Relaxed structures: Pb

In pure Pb, a fraction x of the Pb atoms was replaced by Al. Every composition used one cell of 4 atoms, and the atoms and the lattice relaxed.

Pb (Fm-3m), relaxed in PBEsol (VASP):
{"group": "Fm-3m", "cell": {"a": 4.938}, "sites": [["Pb", "4a", 0, 0, 0]]}

Pb (Fm-3m), relaxed in LAK (VASP):
{"group": "Fm-3m", "cell": {"a": 5.186}, "sites": [["Pb", "4a", 0, 0, 0]]}

AlPb3 (Pm-3m), unstable to distortion according to a learned potential, relaxed in PBE (GPAW):
{"group": "Pm-3m", "cell": {"a": 4.878}, "sites": [["Al", "1a", 0, 0, 0], ["Pb", "3c", 0, 0.5, 0.5]]}

AlPb3 (Pm-3m), unstable to distortion according to a learned potential, relaxed in LAK (VASP):
{"group": "Pm-3m", "cell": {"a": 4.994}, "sites": [["Al", "1a", 0, 0, 0], ["Pb", "3c", 0, 0.5, 0.5]]}

AlPb (P4/mmm), relaxed in PBEsol (VASP):
{"group": "P4/mmm", "cell": {"a": 3.376, "c": 4.234}, "sites": [["Al", "1a", 0, 0, 0], ["Pb", "1d", 0.5, 0.5, 0.5]]}

AlPb (P4/mmm), relaxed in PBE (GPAW):
{"group": "P4/mmm", "cell": {"a": 3.428, "c": 4.292}, "sites": [["Al", "1a", 0, 0, 0], ["Pb", "1d", 0.5, 0.5, 0.5]]}

AlPb (P4/mmm), relaxed in LAK (VASP):
{"group": "P4/mmm", "cell": {"a": 3.445, "c": 4.431}, "sites": [["Al", "1a", 0, 0, 0], ["Pb", "1d", 0.5, 0.5, 0.5]]}

Al3Pb (Pm-3m), unstable to distortion according to a learned potential, relaxed in PBE (GPAW):
{"group": "Pm-3m", "cell": {"a": 4.413}, "sites": [["Al", "3d", 0, 0, 0.5], ["Pb", "1b", 0.5, 0.5, 0.5]]}

Al3Pb (Pm-3m), unstable to distortion according to a learned potential, relaxed in LAK (VASP):
{"group": "Pm-3m", "cell": {"a": 4.403}, "sites": [["Al", "3d", 0, 0, 0.5], ["Pb", "1b", 0.5, 0.5, 0.5]]}

Al (Fm-3m), relaxed in PBEsol (VASP):
{"group": "Fm-3m", "cell": {"a": 4.02}, "sites": [["Al", "4a", 0, 0, 0]]}

Al (Fm-3m), relaxed in LAK (VASP):
{"group": "Fm-3m", "cell": {"a": 3.992}, "sites": [["Al", "4a", 0, 0, 0]]}
